Relaxed structures: Ba2IrO4

In Ba2IrO4, one O atom in 16 was replaced by N, S or Cl. All runs used one cell of 28 atoms, in which the atoms and the lattice relaxed.

Ba2IrO4 (P4/mmm), spin-polarized, not the ground state, relaxed in HSE06:
{"group": "P4/mmm", "cell": {"a": 6.077, "c": 3.632}, "sites": [["Ba", "2e", 0, 0.5, 0.5], ["Ir", "1a", 0, 0, 0], ["O", "4j", 0.2205, 0.2205, 0]]}

Ba2IrO4 (P4/mmm), spin-polarized, not the ground state, relaxed in r2SCAN+rVV10:
{"group": "P4/mmm", "cell": {"a": 6.04, "c": 3.612}, "sites": [["Ba", "2e", 0, 0.5, 0.5], ["Ir", "1a", 0, 0, 0], ["O", "4j", 0.2232, 0.2232, 0]]}

Ba2IrO4 (P4/mmm), spin-polarized, not the ground state, relaxed in HISS:
{"group": "P4/mmm", "cell": {"a": 6.08, "c": 3.612}, "sites": [["Ba", "2e", 0, 0.5, 0.5], ["Ir", "1a", 0, 0, 0], ["O", "4j", 0.2189, 0.2189, 0]]}

N substituting for O in Ba2IrO4 (P4/mmm), 1 in 16, spin-polarized, not the ground state, relaxed in HSE06:
{"group": "Imm2", "cell": {"a": 8.784, "b": 14.543, "c": 8.424}, "sites": [["Ba", "8e", 0.2368, 0.3732, 0.2584], ["Ba", "8e", 0.249, 0.3766, 0.7453], ["Ir", "2a", 0, 0, 0.9832], ["Ir", "2b", 0, 0.5, 0.0005], ["Ir", "4d", 0, 0.2498, 0.9985], ["N", "2a", 0, 0, 0.7831], ["O", "2a", 0, 0, 0.2056], ["O", "2b", 0, 0.5, 0.2262], ["O", "2b", 0, 0.5, 0.7768], ["O", "4c", 0.216, 0.5, 0.0022], ["O", "4c", 0.2272, 0, 0.0026], ["O", "4d", 0, 0.25, 0.7752], ["O", "4d", 0, 0.2506, 0.2247], ["O", "8e", 0.216, 0.25, 0.0008]]}

N substituting for O in Ba2IrO4 (P4/mmm), 1 in 16, spin-polarized, not the ground state, relaxed in PBEsol:
{"group": "Imm2", "cell": {"a": 8.637, "b": 14.337, "c": 8.363}, "sites": [["Ba", "8e", 0.2392, 0.3735, 0.743], ["Ba", "8e", 0.2489, 0.3762, 0.2541], ["Ir", "2a", 0, 0, 0.0155], ["Ir", "2b", 0, 0.5, 0.9993], ["Ir", "4d", 0, 0.2493, 0.0011], ["N", "2a", 0, 0, 0.2207], ["O", "2a", 0, 0, 0.7894], ["O", "2b", 0, 0.5, 0.2263], ["O", "2b", 0, 0.5, 0.771], ["O", "4c", 0.2204, 0.5, 0.9982], ["O", "4c", 0.2302, 0, 0.9971], ["O", "4d", 0, 0.2489, 0.2276], ["O", "4d", 0, 0.2496, 0.7723], ["O", "8e", 0.2206, 0.2501, 0.9992]]}

N substituting for O in Ba2IrO4 (P4/mmm), 1 in 16, spin-polarized, not the ground state, relaxed in r2SCAN:
{"group": "Imm2", "cell": {"a": 8.762, "b": 14.547, "c": 8.434}, "sites": [["Ba", "8e", 0.2381, 0.3733, 0.7425], ["Ba", "8e", 0.2488, 0.3764, 0.2541], ["Ir", "2a", 0, 0, 0.0163], ["Ir", "2b", 0, 0.5, 0.9994], ["Ir", "4d", 0, 0.2495, 0.0012], ["N", "2a", 0, 0, 0.2182], ["O", "2a", 0, 0, 0.7925], ["O", "2b", 0, 0.5, 0.2246], ["O", "2b", 0, 0.5, 0.7726], ["O", "4c", 0.218, 0.5, 0.998], ["O", "4c", 0.2284, 0, 0.9972], ["O", "4d", 0, 0.2494, 0.226], ["O", "4d", 0, 0.2498, 0.774], ["O", "8e", 0.2179, 0.2502, 0.9993]]}

N substituting for O in Ba2IrO4 (P4/mmm), 1 in 16, spin-polarized, not the ground state, relaxed in r2SCAN+rVV10:
{"group": "Imm2", "cell": {"a": 8.706, "b": 14.456, "c": 8.391}, "sites": [["Ba", "8e", 0.2385, 0.3734, 0.7425], ["Ba", "8e", 0.249, 0.3764, 0.2538], ["Ir", "2a", 0, 0, 0.0166], ["Ir", "2b", 0, 0.5, 0.9993], ["Ir", "4d", 0, 0.2495, 0.0013], ["N", "2a", 0, 0, 0.2197], ["O", "2a", 0, 0, 0.7916], ["O", "2b", 0, 0.5, 0.2255], ["O", "2b", 0, 0.5, 0.7716], ["O", "4c", 0.2193, 0.5, 0.9979], ["O", "4c", 0.2294, 0, 0.9974], ["O", "4d", 0, 0.2491, 0.2271], ["O", "4d", 0, 0.2494, 0.773], ["O", "8e", 0.2192, 0.2505, 0.9992]]}

N substituting for O in Ba2IrO4 (P4/mmm), 1 in 16, spin-polarized, not the ground state, relaxed in HISS:
{"group": "Imm2", "cell": {"a": 8.783, "b": 14.462, "c": 8.43}, "sites": [["Ba", "8e", 0.2367, 0.3731, 0.2586], ["Ba", "8e", 0.2492, 0.3766, 0.7455], ["Ir", "2a", 0, 0, 0.983], ["Ir", "2b", 0, 0.5, 0.0006], ["Ir", "4d", 0, 0.2498, 0.9984], ["N", "2a", 0, 0, 0.785], ["O", "2a", 0, 0, 0.2041], ["O", "2b", 0, 0.5, 0.2246], ["O", "2b", 0, 0.5, 0.7785], ["O", "4c", 0.2146, 0.5, 0.0023], ["O", "4c", 0.2258, 0, 0.0022], ["O", "4d", 0, 0.2496, 0.7767], ["O", "4d", 0, 0.2505, 0.223], ["O", "8e", 0.2146, 0.2501, 0.0007]]}

S substituting for O in Ba2IrO4 (P4/mmm), 1 in 16, spin-polarized, not the ground state, relaxed in HSE06:
{"group": "Imm2", "cell": {"a": 8.896, "b": 14.672, "c": 8.467}, "sites": [["Ba", "8e", 0.2312, 0.3709, 0.2561], ["Ba", "8e", 0.2482, 0.1241, 0.2548], ["Ir", "2a", 0, 0, 0], ["Ir", "2b", 0, 0.5, 0.9969], ["Ir", "4d", 0, 0.2488, 0.9987], ["O", "2a", 0, 0, 0.2238], ["O", "2b", 0, 0.5, 0.2236], ["O", "2b", 0, 0.5, 0.7745], ["O", "4c", 0.212, 0.5, 0.9974], ["O", "4c", 0.2133, 0, 0.002], ["O", "4d", 0, 0.2443, 0.2244], ["O", "4d", 0, 0.2587, 0.7782], ["O", "8e", 0.2137, 0.249, 0.0018], ["S", "2a", 0, 0, 0.7293]]}

S substituting for O in Ba2IrO4 (P4/mmm), 1 in 16, spin-polarized, not the ground state, relaxed in PBEsol:
{"group": "Imm2", "cell": {"a": 8.699, "b": 14.5, "c": 8.382}, "sites": [["Ba", "8e", 0.2342, 0.3697, 0.7422], ["Ba", "8e", 0.2431, 0.1226, 0.7455], ["Ir", "2a", 0, 0, 0.0068], ["Ir", "2b", 0, 0.5, 0], ["Ir", "4d", 0, 0.2488, 0.0013], ["O", "2a", 0, 0, 0.7731], ["O", "2b", 0, 0.5, 0.2255], ["O", "2b", 0, 0.5, 0.7719], ["O", "4c", 0.2168, 0.5, 0.0014], ["O", "4c", 0.2181, 0, 0.0002], ["O", "4d", 0, 0.2437, 0.7723], ["O", "4d", 0, 0.2563, 0.2252], ["O", "8e", 0.219, 0.2494, 0.9975], ["S", "2a", 0, 0, 0.2811]]}

S substituting for O in Ba2IrO4 (P4/mmm), 1 in 16, spin-polarized, not the ground state, relaxed in r2SCAN:
{"group": "Imm2", "cell": {"a": 8.896, "b": 14.677, "c": 8.454}, "sites": [["Ba", "8e", 0.2311, 0.3706, 0.7434], ["Ba", "8e", 0.2479, 0.1239, 0.7453], ["Ir", "2a", 0, 0, 0.002], ["Ir", "2b", 0, 0.5, 0.0025], ["Ir", "4d", 0, 0.2484, 0.0012], ["O", "2a", 0, 0, 0.7758], ["O", "2b", 0, 0.5, 0.227], ["O", "2b", 0, 0.5, 0.7742], ["O", "4c", 0.2133, 0.5, 0.0019], ["O", "4c", 0.215, 0, 0.9985], ["O", "4d", 0, 0.2435, 0.7737], ["O", "4d", 0, 0.2573, 0.2239], ["O", "8e", 0.2152, 0.249, 0.998], ["S", "2a", 0, 0, 0.2732]]}

S substituting for O in Ba2IrO4 (P4/mmm), 1 in 16, spin-polarized, not the ground state, relaxed in r2SCAN+rVV10:
{"group": "Imm2", "cell": {"a": 8.852, "b": 14.581, "c": 8.392}, "sites": [["Ba", "8e", 0.2308, 0.3706, 0.7429], ["Ba", "8e", 0.2476, 0.1238, 0.7451], ["Ir", "2a", 0, 0, 0.0035], ["Ir", "2b", 0, 0.5, 0.0021], ["Ir", "4d", 0, 0.2481, 0.0013], ["O", "2a", 0, 0, 0.7753], ["O", "2b", 0, 0.5, 0.2283], ["O", "2b", 0, 0.5, 0.7723], ["O", "4c", 0.2143, 0.5, 0.0012], ["O", "4c", 0.2159, 0, 0.9992], ["O", "4d", 0, 0.2431, 0.7722], ["O", "4d", 0, 0.2566, 0.2256], ["O", "8e", 0.2161, 0.2492, 0.9978], ["S", "2a", 0, 0, 0.2764]]}

S substituting for O in Ba2IrO4 (P4/mmm), 1 in 16, spin-polarized, not the ground state, relaxed in HISS:
{"group": "Imm2", "cell": {"a": 8.902, "b": 14.591, "c": 8.465}, "sites": [["Ba", "8e", 0.2311, 0.3708, 0.7436], ["Ba", "8e", 0.2482, 0.1241, 0.7453], ["Ir", "2a", 0, 0, 0], ["Ir", "2b", 0, 0.5, 0.0028], ["Ir", "4d", 0, 0.2487, 0.0015], ["O", "2a", 0, 0, 0.7778], ["O", "2b", 0, 0.5, 0.2238], ["O", "2b", 0, 0.5, 0.7775], ["O", "4c", 0.2105, 0.5, 0.0021], ["O", "4c", 0.2116, 0, 0.9982], ["O", "4d", 0, 0.2441, 0.7771], ["O", "4d", 0, 0.2586, 0.2206], ["O", "8e", 0.2123, 0.2489, 0.9984], ["S", "2a", 0, 0, 0.2697]]}

Cl substituting for O in Ba2IrO4 (P4/mmm), 1 in 16, spin-polarized, not the ground state, relaxed in HSE06:
{"group": "Imm2", "cell": {"a": 8.835, "b": 14.659, "c": 8.451}, "sites": [["Ba", "8e", 0.231, 0.3695, 0.2581], ["Ba", "8e", 0.2422, 0.1224, 0.2548], ["Cl", "2a", 0, 0, 0.7123], ["Ir", "2a", 0, 0, 0.0035], ["Ir", "2b", 0, 0.5, 0.9991], ["Ir", "4d", 0, 0.2484, 0.9978], ["O", "2a", 0, 0, 0.2323], ["O", "2b", 0, 0.5, 0.2258], ["O", "2b", 0, 0.5, 0.7762], ["O", "4c", 0.2134, 0, 0.9954], ["O", "4c", 0.2138, 0.5, 0.0008], ["O", "4d", 0, 0.2477, 0.2251], ["O", "4d", 0, 0.2511, 0.7768], ["O", "8e", 0.2151, 0.2494, 0.0019]]}

Cl substituting for O in Ba2IrO4 (P4/mmm), 1 in 16, spin-polarized, not the ground state, relaxed in PBEsol:
{"group": "Imm2", "cell": {"a": 8.723, "b": 14.464, "c": 8.342}, "sites": [["Ba", "8e", 0.232, 0.369, 0.7431], ["Ba", "8e", 0.2444, 0.123, 0.7453], ["Cl", "2a", 0, 0, 0.2879], ["Ir", "2a", 0, 0, 0.9967], ["Ir", "2b", 0, 0.5, 0.9996], ["Ir", "4d", 0, 0.2474, 0.002], ["O", "2a", 0, 0, 0.7656], ["O", "2b", 0, 0.5, 0.2266], ["O", "2b", 0, 0.5, 0.7698], ["O", "4c", 0.2169, 0, 0.005], ["O", "4c", 0.2179, 0.5, 0.9981], ["O", "4d", 0, 0.2458, 0.7713], ["O", "4d", 0, 0.2514, 0.2275], ["O", "8e", 0.2196, 0.249, 0.9981]]}

Cl substituting for O in Ba2IrO4 (P4/mmm), 1 in 16, spin-polarized, not the ground state, relaxed in r2SCAN:
{"group": "Imm2", "cell": {"a": 8.829, "b": 14.668, "c": 8.442}, "sites": [["Ba", "8e", 0.2318, 0.3695, 0.7419], ["Ba", "8e", 0.2434, 0.1226, 0.7453], ["Cl", "2a", 0, 0, 0.2909], ["Ir", "2a", 0, 0, 0.9967], ["Ir", "2b", 0, 0.5, 0.0003], ["Ir", "4d", 0, 0.2482, 0.0019], ["O", "2a", 0, 0, 0.767], ["O", "2b", 0, 0.5, 0.2252], ["O", "2b", 0, 0.5, 0.7721], ["O", "4c", 0.2149, 0, 0.0049], ["O", "4c", 0.2152, 0.5, 0.9987], ["O", "4d", 0, 0.2468, 0.7731], ["O", "4d", 0, 0.2512, 0.225], ["O", "8e", 0.2167, 0.2495, 0.9979]]}

Cl substituting for O in Ba2IrO4 (P4/mmm), 1 in 16, spin-polarized, not the ground state, relaxed in r2SCAN+rVV10:
{"group": "Imm2", "cell": {"a": 8.784, "b": 14.574, "c": 8.385}, "sites": [["Ba", "8e", 0.2317, 0.3696, 0.7417], ["Ba", "8e", 0.2439, 0.1227, 0.7453], ["Cl", "2a", 0, 0, 0.2933], ["Ir", "2a", 0, 0, 0.9974], ["Ir", "2b", 0, 0.5, 0], ["Ir", "4d", 0, 0.2479, 0.0019], ["O", "2a", 0, 0, 0.7664], ["O", "2b", 0, 0.5, 0.2264], ["O", "2b", 0, 0.5, 0.7705], ["O", "4c", 0.2159, 0, 0.0052], ["O", "4c", 0.2161, 0.5, 0.9982], ["O", "4d", 0, 0.2462, 0.7718], ["O", "4d", 0, 0.2511, 0.2266], ["O", "8e", 0.2176, 0.2495, 0.9978]]}

Cl substituting for O in Ba2IrO4 (P4/mmm), 1 in 16, spin-polarized, not the ground state, relaxed in HISS:
{"group": "Imm2", "cell": {"a": 8.843, "b": 14.573, "c": 8.447}, "sites": [["Ba", "8e", 0.231, 0.3695, 0.7414], ["Ba", "8e", 0.2424, 0.1224, 0.7453], ["Cl", "2a", 0, 0, 0.2876], ["Ir", "2a", 0, 0, 0.9973], ["Ir", "2b", 0, 0.5, 0.0004], ["Ir", "4d", 0, 0.2484, 0.0023], ["O", "2a", 0, 0, 0.7695], ["O", "2b", 0, 0.5, 0.2218], ["O", "2b", 0, 0.5, 0.7753], ["O", "4c", 0.2122, 0.5, 0.9985], ["O", "4c", 0.2123, 0, 0.005], ["O", "4d", 0, 0.2476, 0.7764], ["O", "4d", 0, 0.2509, 0.2219], ["O", "8e", 0.2135, 0.2495, 0.9982]]}
